Relaxed structures: WOs2Ga

In WOs2Ga, a fraction x of the Ga atoms was replaced by Sn. Every composition used one cell of 16 atoms with 4 of these sites, and the atoms and the lattice relaxed.

WOs2Ga (P4/mmm), relaxed in PBEsol (Quantum ESPRESSO):
{"group": "P4/mmm", "cell": {"a": 2.968, "c": 6.452}, "sites": [["Ga", "1d", 0.5, 0.5, 0.5], ["Os", "2g", 0, 0, 0.2616], ["W", "1c", 0.5, 0.5, 0]]}

W2Os4GaSn (P4/mmm), relaxed in PBEsol (Quantum ESPRESSO):
{"group": "P4/mmm", "cell": {"a": 4.061, "c": 7.294}, "sites": [["Ga", "1d", 0.5, 0.5, 0.5], ["Os", "4i", 0, 0.5, 0.2451], ["Sn", "1b", 0, 0, 0.5], ["W", "1a", 0, 0, 0], ["W", "1c", 0.5, 0.5, 0]]}

WOs2Sn (P4/mmm), relaxed in PBEsol (Quantum ESPRESSO):
{"group": "P4/mmm", "cell": {"a": 2.926, "c": 7.362}, "sites": [["Os", "2g", 0, 0, 0.2356], ["Sn", "1d", 0.5, 0.5, 0.5], ["W", "1c", 0.5, 0.5, 0]]}
